Relaxed structures: WN

Biaxial strain was applied to WN in the (0001) plane. Positive strain is tensile. The atoms and the rest of the lattice relaxed, so that the only stress is the imposed one.

WN (P-6m2), -3% biaxial strain in the (0001) plane, relaxed in PBEsol (VASP):
{"group": "P-6m2", "cell": {"a": 2.762, "c": 2.946}, "sites": [["N", "1a", 0, 0, 0], ["W", "1f", "2/3", "1/3", 0.5]]}

WN (P-6m2), -3% biaxial strain in the (0001) plane, relaxed in PBE (GPAW):
{"group": "P-6m2", "cell": {"a": 2.78, "c": 2.968}, "sites": [["N", "1a", 0, 0, 0], ["W", "1f", "2/3", "1/3", 0.5]]}

WN (P-6m2), -3% biaxial strain in the (0001) plane, relaxed in r2SCAN (VASP):
{"group": "P-6m2", "cell": {"a": 2.767, "c": 2.955}, "sites": [["N", "1a", 0, 0, 0], ["W", "1f", "2/3", "1/3", 0.5]]}

WN (P-6m2), -1.5% biaxial strain in the (0001) plane, relaxed in PBEsol (VASP):
{"group": "P-6m2", "cell": {"a": 2.804, "c": 2.915}, "sites": [["N", "1a", 0, 0, 0], ["W", "1f", "2/3", "1/3", 0.5]]}

WN (P-6m2), -1.5% biaxial strain in the (0001) plane, relaxed in PBE (GPAW):
{"group": "P-6m2", "cell": {"a": 2.823, "c": 2.935}, "sites": [["N", "1a", 0, 0, 0], ["W", "1f", "2/3", "1/3", 0.5]]}

WN (P-6m2), -1.5% biaxial strain in the (0001) plane, relaxed in r2SCAN (VASP):
{"group": "P-6m2", "cell": {"a": 2.81, "c": 2.922}, "sites": [["N", "1a", 0, 0, 0], ["W", "1f", "2/3", "1/3", 0.5]]}

WN (P-6m2), +1.5% biaxial strain in the (0001) plane, relaxed in PBEsol (VASP):
{"group": "P-6m2", "cell": {"a": 2.89, "c": 2.845}, "sites": [["N", "1a", 0, 0, 0], ["W", "1f", "2/3", "1/3", 0.5]]}

WN (P-6m2), +1.5% biaxial strain in the (0001) plane, relaxed in PBE (GPAW):
{"group": "P-6m2", "cell": {"a": 2.909, "c": 2.869}, "sites": [["N", "1a", 0, 0, 0], ["W", "1f", "2/3", "1/3", 0.5]]}

WN (P-6m2), +1.5% biaxial strain in the (0001) plane, relaxed in r2SCAN (VASP):
{"group": "P-6m2", "cell": {"a": 2.895, "c": 2.851}, "sites": [["N", "1a", 0, 0, 0], ["W", "1f", "2/3", "1/3", 0.5]]}

WN (P-6m2), +3% biaxial strain in the (0001) plane, relaxed in PBEsol (VASP):
{"group": "P-6m2", "cell": {"a": 2.933, "c": 2.817}, "sites": [["N", "1a", 0, 0, 0], ["W", "1f", "2/3", "1/3", 0.5]]}

WN (P-6m2), +3% biaxial strain in the (0001) plane, relaxed in r2SCAN (VASP):
{"group": "P-6m2", "cell": {"a": 2.938, "c": 2.822}, "sites": [["N", "1a", 0, 0, 0], ["W", "1f", "2/3", "1/3", 0.5]]}

WN (P-6m2), +3% biaxial strain in the (0001) plane, other dimensions held, relaxed in PBEsol (VASP):
{"group": "P-6m2", "cell": {"a": 2.933, "c": 2.878}, "sites": [["N", "1a", 0, 0, 0], ["W", "1f", "2/3", "1/3", 0.5]]}

WN (P-6m2), +3% biaxial strain in the (0001) plane, other dimensions held, relaxed in r2SCAN (VASP):
{"group": "P-6m2", "cell": {"a": 2.938, "c": 2.884}, "sites": [["N", "1a", 0, 0, 0], ["W", "1f", "2/3", "1/3", 0.5]]}
